Crystal record: FeNiCu2 (I-4m2)

FeNiCu2 was modelled from FePtCu2 (I-4m2) by replacing Pt by Ni.

Method
We optimised the atoms and lattice with plane-wave r2SCAN in our DFT code, keeping the symmetry. For comparison we relaxed it with the hybrid HSE06 (our DFT code), PBEsol (our DFT code) and the machine-learned potential MACE-MPA-0.

Computing times, on virtual CPUs of a shared AMD EPYC server
Method | k-points | One run
r2SCAN (our DFT code) | 14×14×14 | 3.5 min on 1 CPU
PBEsol (our DFT code) | 14×14×14 | 3.1 min on 1 CPU
LAK (VASP) | 14×14×14 | not given
r2SCAN+SOC (VASP) | 14×14×14 | not given
MS-B86bl (VASP) | 14×14×14 | not given
HSE06 (our DFT code) | 11×11×11 | 88 s on 12 CPUs
RPA@PBEsol (VASP) | n/a | not given
MACE-MPA-0 | n/a | under 1 s on 1 CPU
PBEsol+DMFT (w2dynamics) | 18×18×18 | not given
One run is the wall time to compute the 4-atom cell from scratch, at fixed geometry with those k-points, plus any analysis of its bands, orbitals and charges, which differs between methods. The RPA's time for a cell covers about twenty starts of its program, on the primitive cell and several k-meshes, which count as one run. DMFT's k-points and times are for primitive cells, which can have fewer atoms, and one run covers its bands and all the iterations of its loop.

r2SCAN tends to overstate a metal's moments. HSE06 tends to make a metal's bands too wide and its moments too large, so a GGA is often nearer to measurement. The density of states is a broadened average over interpolated bands, and can be 20% or more from the value at the Fermi level itself. The spins were started parallel, and another order may lie lower.

Structure
The crystal is tetragonal (I-4m2). Its primitive cell in fractional coordinates:
a, b, c = 4.326, 4.326, 4.326 Å; α, β, γ = 130.63°, 130.63°, 72.4°
Fe 0 0 0
Cu 0.5 0.5 0
Cu 0.25 0.75 0.5
Ni 0.75 0.25 0.5

Properties
Property | r2SCAN | HSE06 | PBEsol | MACE-MPA-0
Formation energy (eV/atom) | 0.056 | 0.033 | 0.078 | 0.049
Spin moment per atom (μB) | 0.97 | 1.02 | 0.85 | n/a
Volume per atom (Å³) | 11.39 | 11.79 | 11.08 | 11.74
Bulk modulus (GPa) | n/a | n/a | 189 | 169
Density of states at E_F (states/eV per atom) | 0.64 | 0.18 | 0.83 | n/a
Shear modulus (GPa) | n/a | n/a | 72 | 71
Debye temperature from elasticity (K) | n/a | n/a | 423 | 422
Highest phonon at Γ (cm⁻¹) | 270 | 251 | 279 | 242

It has no band gap in r2SCAN, and the states at the Fermi level are mainly Fe d and Ni d. It has none in HSE06 either. The force field EAM disagrees on the shear modulus, giving 52 GPa. Dynamical mean-field theory (PBEsol+DMFT in w2dynamics; U = 6.6 eV and J = 0.82 eV on Fe d; U = 8.5 eV and J = 0.93 eV on Ni d) describes the paramagnet at 600 K. Such results depend on U and J. The paramagnet is a bad metal, in which d electrons of Fe scatter too strongly to form quasiparticles, so it has no mass enhancement. It has unscreened d moments of up to 2.5 μB.

Stability
At 0 K, r2SCAN finds no imaginary vibration at the zone centre. In r2SCAN it is unstable against its elements. The RPA's numerical error is about 5 meV per atom in a crystal with a clear gap and 15 in one without (40 in a magnetic metal), or at times three times that, so it doesn't resolve smaller differences. Its formation energies count from magnetic elements whose own energies can be 0.1 to 0.2 eV per atom off. In RPA@PBEsol (VASP), at the r2SCAN geometry and so with some strain energy, this crystal's formation energy from the elements is 0.015 eV/atom.